Relaxed structures: PbZnS2

In PbZnS2, every Pb atom was replaced by Cd or Sn. Each began in the structure of PbZnS2, and the atoms and the lattice relaxed within its symmetry.

PbZnS2 (P-6m2), unstable to distortion according to a learned potential, relaxed in rVV10:
{"group": "P-6m2", "cell": {"a": 3.931, "c": 16.94}, "sites": [["Pb", "2i", "2/3", "1/3", 0.3825], ["S", "2g", 0, 0, 0.295], ["S", "2h", "1/3", "2/3", 0.1125], ["Zn", "2g", 0, 0, 0.1276]]}

CdZnS2 (P-6m2), relaxed in rVV10:
{"group": "P-6m2", "cell": {"a": 4.063, "c": 14.259}, "sites": [["Cd", "2i", "2/3", "1/3", 0.3907], ["S", "2g", 0, 0, 0.3437], ["S", "2h", "1/3", "2/3", 0.1325], ["Zn", "2g", 0, 0, 0.1515]]}

SnZnS2 (P-6m2), unstable to distortion according to a learned potential, relaxed in rVV10:
{"group": "P-6m2", "cell": {"a": 3.877, "c": 17.188}, "sites": [["S", "2g", 0, 0, 0.2962], ["S", "2h", "1/3", "2/3", 0.1112], ["Sn", "2i", "2/3", "1/3", 0.3792], ["Zn", "2g", 0, 0, 0.1273]]}

SnZnS2 (P-6m2), held on the lattice of PbZnS2, relaxed in rVV10:
{"group": "P-6m2", "cell": {"a": 3.931, "c": 16.938}, "sites": [["S", "2g", 0, 0, 0.2965], ["S", "2h", "1/3", "2/3", 0.1133], ["Sn", "2i", "2/3", "1/3", 0.3792], ["Zn", "2g", 0, 0, 0.1262]]}
